Relaxed structures: Ta4W5

Films of Ta4W5 with (101) faces were cut to different thicknesses. Each has the bulk's composition, and bare surfaces. Indices refer to the conventional cell of the ordered crystal (I4/mmm). On the cubic axes of the simpler crystal in which Ta and W aren't told apart, (101) is of the type {310}. The in-plane lattice was held at the bulk's, and all atoms relaxed.

The (101) surface of Ta4W5 (I4/mmm), 6.1 Å film, relaxed in r2SCAN:
18
Lattice="7.0274 0.0001 0 -0.3665 7.0179 0 0 0 18.0522" pbc="T T F"
Ta 4.276 2.612 6.612
W 1.84 0.488 6.727
W 6.27 5.155 6.727
Ta 1.495 2.974 7.402
Ta 3.769 5.37 7.402
W 6.358 0.636 7.51
W 3.721 0.9 8.49
W 5.956 3.255 8.49
Ta 1.103 5.623 8.549
Ta 3.358 3.483 9.503
W 1.106 1.188 9.562
W 5.532 5.851 9.562
W 5.498 1.452 10.543
Ta 0.692 3.736 10.65
Ta 2.966 6.132 10.65
W 2.988 1.6 11.326
W 5.219 3.951 11.326
Ta 0.185 6.494 11.44

The (101) surface of Ta4W5 (I4/mmm), 6.1 Å film, relaxed in PBEsol:
18
Lattice="6.9864 -0.0003 0 -0.3648 6.9769 0 0 0 18.0522" pbc="T T F"
Ta 4.241 2.605 6.628
W 1.831 0.475 6.743
W 6.243 5.123 6.743
Ta 1.486 2.96 7.407
Ta 3.743 5.338 7.407
W 6.315 0.637 7.515
W 3.705 0.893 8.505
W 5.923 3.23 8.505
Ta 1.103 5.584 8.56
W 1.095 1.182 9.547
Ta 3.332 3.468 9.493
W 5.498 5.822 9.547
W 5.471 1.438 10.537
Ta 0.691 3.714 10.645
Ta 2.949 6.092 10.645
W 2.969 1.6 11.309
W 5.179 3.928 11.309
Ta 0.193 6.447 11.424

The (101) surface of Ta4W5 (I4/mmm), 9.1 Å film, relaxed in r2SCAN:
27
Lattice="7.0274 0.0001 0 -0.3665 7.0179 0 0 0 21.0823" pbc="T T F"
Ta 4.247 2.639 6.617
W 1.806 0.503 6.706
W 6.253 5.188 6.706
Ta 1.495 2.959 7.434
Ta 3.784 5.371 7.434
W 6.349 0.644 7.542
W 3.72 0.915 8.493
W 5.942 3.255 8.493
Ta 1.104 5.622 8.479
W 1.115 1.168 9.548
Ta 3.385 3.457 9.498
W 5.553 5.843 9.548
W 5.561 1.392 10.541
Ta 0.73 3.705 10.541
Ta 2.999 6.096 10.541
W 2.979 1.615 11.534
W 5.203 3.958 11.534
Ta 0.343 6.344 11.584
W 0.374 1.869 12.59
Ta 2.624 4.18 12.603
W 4.814 6.547 12.59
W 4.774 2.139 13.54
Ta -0.055 4.431 13.648
Ta 2.233 6.842 13.648
W 2.289 2.281 14.376
W 4.503 4.613 14.376
Ta 6.875 0.144 14.466

The (101) surface of Ta4W5 (I4/mmm), 9.1 Å film, relaxed in PBEsol:
27
Lattice="6.9864 -0.0003 0 -0.3648 6.9769 0 0 0 21.0823" pbc="T T F"
Ta 4.207 2.638 6.636
W 1.796 0.499 6.73
W 6.217 5.157 6.73
Ta 1.483 2.955 7.45
Ta 3.748 5.341 7.45
W 6.304 0.647 7.556
W 3.7 0.912 8.51
W 5.904 3.234 8.51
Ta 1.101 5.586 8.497
W 1.11 1.16 9.547
Ta 3.361 3.44 9.502
W 5.521 5.807 9.547
W 5.529 1.383 10.541
Ta 0.727 3.685 10.541
Ta 2.979 6.059 10.541
W 2.961 1.607 11.535
W 5.171 3.936 11.535
Ta 0.345 6.304 11.58
W 0.371 1.855 12.572
Ta 2.605 4.158 12.586
W 4.788 6.51 12.572
W 4.753 2.12 13.526
Ta -0.042 4.403 13.632
Ta 2.223 6.789 13.632
Ta 6.85 0.129 14.446
W 2.275 2.268 14.352
W 4.475 4.587 14.352

The (101) surface of Ta4W5 (I4/mmm), 12.1 Å film, relaxed in r2SCAN:
36
Lattice="7.0274 0.0001 0 -0.3665 7.0179 0 0 0 24.1124" pbc="T T F"
Ta 4.25 2.636 6.61
W 1.8 0.507 6.693
W 6.249 5.194 6.693
Ta 1.503 2.958 7.421
Ta 3.786 5.363 7.421
W 6.352 0.641 7.54
W 3.722 0.912 8.485
W 5.944 3.254 8.485
Ta 1.103 5.623 8.468
W 1.118 1.17 9.538
Ta 3.391 3.452 9.487
W 5.55 5.84 9.538
Ta 0.725 3.696 10.534
Ta 3.008 6.101 10.534
W 5.559 1.394 10.559
W 2.979 1.622 11.539
W 5.197 3.958 11.539
Ta 0.352 6.336 11.541
W 0.382 1.858 12.573
Ta 2.643 4.161 12.572
W 4.826 6.539 12.573
W 4.83 2.086 13.554
Ta -0.013 4.396 13.578
Ta 2.27 6.802 13.578
Ta 6.998 0.028 14.626
W 2.243 2.309 14.575
W 4.472 4.657 14.575
W 4.445 0.226 15.627
W 6.667 2.567 15.627
Ta 1.892 4.875 15.644
W 4.037 2.838 16.573
Ta 1.859 0.522 16.691
Ta 6.237 5.134 16.691
W 1.561 2.973 17.419
W 3.774 5.304 17.419
Ta 6.139 0.843 17.502

The (101) surface of Ta4W5 (I4/mmm), 12.1 Å film, relaxed in PBEsol:
36
Lattice="6.9864 -0.0003 0 -0.3648 6.9769 0 0 0 24.1124" pbc="T T F"
Ta 4.213 2.632 6.637
W 1.791 0.5 6.723
W 6.216 5.162 6.723
Ta 1.493 2.952 7.441
Ta 3.752 5.332 7.441
W 6.309 0.642 7.561
W 3.7 0.909 8.51
W 5.907 3.234 8.51
Ta 1.101 5.586 8.492
W 1.111 1.163 9.546
Ta 3.367 3.435 9.499
W 5.518 5.807 9.546
Ta 0.723 3.676 10.542
Ta 2.988 6.062 10.542
W 5.526 1.386 10.566
W 2.962 1.613 11.545
W 5.165 3.935 11.545
Ta 0.354 6.295 11.545
W 0.38 1.846 12.567
Ta 2.623 4.141 12.567
W 4.798 6.501 12.567
W 4.802 2.073 13.546
Ta -0.011 4.373 13.57
Ta 2.254 6.76 13.57
Ta 6.961 0.023 14.614
W 2.231 2.296 14.566
W 4.445 4.629 14.566
W 4.421 0.225 15.602
W 6.628 2.55 15.602
Ta 1.876 4.85 15.62
W 4.019 2.816 16.552
Ta 1.849 0.507 16.671
Ta 6.212 5.104 16.671
W 1.551 2.959 17.389
W 3.748 5.273 17.389
Ta 6.115 0.827 17.476
